Relaxed structures: AuCu6In

One point defect at a time was put into AuCu6In: Cu vacancy (site 1 of 2); Cu vacancy (site 2 of 2). The perfect cell has 24 atoms. Its lattice was held, and the atoms relaxed.

A neutral Cu vacancy (site 1 of 2) in AuCu6In (P-6m2), 24-atom cell, relaxed in r2SCAN (VASP):
23
Lattice="5.3686 0 4.3093 -2.6843 4.6494 4.3093 -2.6843 -4.6494 4.3093" pbc="T T T"
Au -2.648 -4.568 4.291
Cu 1.258 -2.36 4.332
Au -0.052 -0.072 4.328
Cu -1.363 2.347 4.267
Cu 1.342 2.258 4.277
Cu 2.655 0.007 4.351
In -2.61 -1.583 6.285
Cu -3.944 0.78 6.449
Cu 1.406 0.791 6.449
Cu -2.656 3.045 6.439
Cu -1.281 -3.871 6.489
Cu 1.279 -3.839 6.471
Cu 0.037 -1.624 6.479
Cu -1.405 0.812 6.457
Cu 3.998 0.791 6.464
Cu 2.702 3.036 6.479
In 0.014 3.091 6.464
In 2.75 -1.598 6.643
Cu 1.135 -2.418 8.636
Au -0.024 0.014 8.619
Cu -2.696 0.091 8.596
Cu 2.662 0.227 8.602
Cu 1.4 2.358 8.651

A neutral Cu vacancy (site 1 of 2) in AuCu6In (P-6m2), 24-atom cell, relaxed in PBEsol (VASP):
23
Lattice="5.3346 0 4.2883 -2.6673 4.6199 4.2883 -2.6673 -4.6199 4.2883" pbc="T T T"
Cu -1.352 2.337 4.243
Au -2.636 -4.541 4.272
Cu 1.25 -2.343 4.311
Au -0.053 -0.066 4.305
Cu 2.635 0.002 4.334
Cu 1.328 2.25 4.254
In -2.586 -1.577 6.238
Cu 1.277 -3.818 6.437
Cu 0.042 -1.606 6.446
Cu -3.923 0.767 6.418
Cu -1.389 0.803 6.428
Cu 1.389 0.781 6.419
Cu 3.977 0.784 6.432
Cu -2.637 3.03 6.407
Cu 2.686 3.026 6.446
In 0.015 3.071 6.432
Cu -1.275 -3.852 6.458
In 2.74 -1.592 6.627
Cu 1.123 -2.405 8.593
Au -0.024 0.014 8.577
Cu -2.681 0.089 8.554
Cu 2.644 0.23 8.56
Cu 1.383 2.345 8.611

A neutral Cu vacancy (site 2 of 2) in AuCu6In (P-6m2), 24-atom cell, relaxed in r2SCAN (VASP):
23
Lattice="5.3686 0 4.3093 -2.6843 4.6494 4.3093 -2.6843 -4.6494 4.3093" pbc="T T T"
Cu -1.268 -2.363 4.302
Au -0.002 0.001 4.309
Cu -1.413 2.293 4.325
Cu 1.413 2.279 4.317
Cu 2.669 0.071 4.352
Cu -3.885 0.818 6.445
Cu -2.683 3.07 6.438
In 0.087 3.232 6.449
Cu -1.287 -3.829 6.456
In 2.613 -1.692 6.479
In -2.675 -1.555 6.464
Cu -0.012 -1.621 6.472
Cu 3.96 0.743 6.463
Cu -1.347 0.849 6.464
Cu 1.368 0.788 6.49
Cu 2.718 2.956 6.483
Cu 1.24 -2.372 8.644
Cu -2.695 0.112 8.593
Cu 2.677 0.077 8.603
Cu -1.411 2.303 8.576
Cu 1.388 2.298 8.619
Au -0.034 0.011 8.687
Au -0.027 0.024 12.859

A neutral Cu vacancy (site 2 of 2) in AuCu6In (P-6m2), 24-atom cell, relaxed in PBEsol (VASP):
23
Lattice="5.3346 0 4.2883 -2.6673 4.6199 4.2883 -2.6673 -4.6199 4.2883" pbc="T T T"
Cu -1.262 -2.345 4.281
Au -0.004 0.002 4.288
Cu 2.649 0.065 4.333
Cu -1.398 2.282 4.305
Cu 1.4 2.266 4.296
Cu -1.291 -3.808 6.423
In 2.594 -1.692 6.446
Cu -0.015 -1.598 6.442
In -2.657 -1.546 6.432
Cu 3.938 0.732 6.431
Cu -3.867 0.804 6.414
Cu -1.332 0.843 6.434
Cu -2.664 3.058 6.407
In 0.095 3.22 6.419
Cu 1.355 0.779 6.458
Cu 2.705 2.947 6.451
Cu -1.398 2.293 8.532
Cu 1.234 -2.357 8.601
Au -0.034 0.012 8.646
Cu -2.677 0.11 8.552
Cu 2.66 0.07 8.56
Cu 1.382 2.282 8.577
Au -0.028 0.024 12.795
